Relaxed structures: BaPb3

A uniaxial stress strained BaPb3 along [0001]. Positive strain is tensile. The atoms and the rest of the lattice relaxed, so that the only stress is the imposed one.

BaPb3 (R-3m), +0.75% uniaxial strain along [0001], relaxed in r2SCAN (VASP):
{"group": "R-3m", "cell": {"a": 7.377, "c": 26.301}, "sites": [["Ba", "3a", 0, 0, 0], ["Ba", "6c", 0, 0, 0.2168], ["Pb", "9e", 0, 0.5, 0], ["Pb", "18h", 0.0477, 0.5239, 0.2239]]}

BaPb3 (R-3m), +0.75% uniaxial strain along [0001], relaxed in PBEsol (Quantum ESPRESSO):
{"group": "R-3m", "cell": {"a": 7.24, "c": 25.989}, "sites": [["Ba", "3a", 0, 0, 0], ["Ba", "6c", 0, 0, 0.2176], ["Pb", "9e", 0, 0.5, 0], ["Pb", "18h", 0.0399, 0.52, 0.2233]]}

BaPb3 (R-3m), +1.5% uniaxial strain along [0001], relaxed in r2SCAN (VASP):
{"group": "R-3m", "cell": {"a": 7.364, "c": 26.497}, "sites": [["Ba", "3a", 0, 0, 0], ["Ba", "6c", 0, 0, 0.2169], ["Pb", "9e", 0, 0.5, 0], ["Pb", "18h", 0.0475, 0.5238, 0.2238]]}

BaPb3 (R-3m), +1.5% uniaxial strain along [0001], relaxed in PBEsol (Quantum ESPRESSO):
{"group": "R-3m", "cell": {"a": 7.228, "c": 26.182}, "sites": [["Ba", "3a", 0, 0, 0], ["Ba", "6c", 0, 0, 0.2178], ["Pb", "9e", 0, 0.5, 0], ["Pb", "18h", 0.0397, 0.5199, 0.2232]]}

BaPb3 (R-3m), +2.25% uniaxial strain along [0001], relaxed in r2SCAN (VASP):
{"group": "R-3m", "cell": {"a": 7.354, "c": 26.692}, "sites": [["Ba", "3a", 0, 0, 0], ["Ba", "6c", 0, 0, 0.2171], ["Pb", "9e", 0, 0.5, 0], ["Pb", "18h", 0.0474, 0.5237, 0.2238]]}

BaPb3 (R-3m), +2.25% uniaxial strain along [0001], relaxed in PBEsol (Quantum ESPRESSO):
{"group": "R-3m", "cell": {"a": 7.212, "c": 26.375}, "sites": [["Ba", "3a", 0, 0, 0], ["Ba", "6c", 0, 0, 0.218], ["Pb", "9e", 0, 0.5, 0], ["Pb", "18h", 0.039, 0.5195, 0.2232]]}

BaPb3 (R-3m), +2.25% uniaxial strain along [0001], other dimensions held, relaxed in r2SCAN (VASP):
{"group": "R-3m", "cell": {"a": 7.393, "c": 26.692}, "sites": [["Ba", "3a", 0, 0, 0], ["Ba", "6c", 0, 0, 0.217], ["Pb", "9e", 0, 0.5, 0], ["Pb", "18h", 0.0486, 0.5243, 0.2238]]}

BaPb3 (R-3m), +2.25% uniaxial strain along [0001], other dimensions held, relaxed in PBEsol (Quantum ESPRESSO):
{"group": "R-3m", "cell": {"a": 7.255, "c": 26.375}, "sites": [["Ba", "3a", 0, 0, 0], ["Ba", "6c", 0, 0, 0.2178], ["Pb", "9e", 0, 0.5, 0], ["Pb", "18h", 0.0405, 0.5202, 0.2233]]}
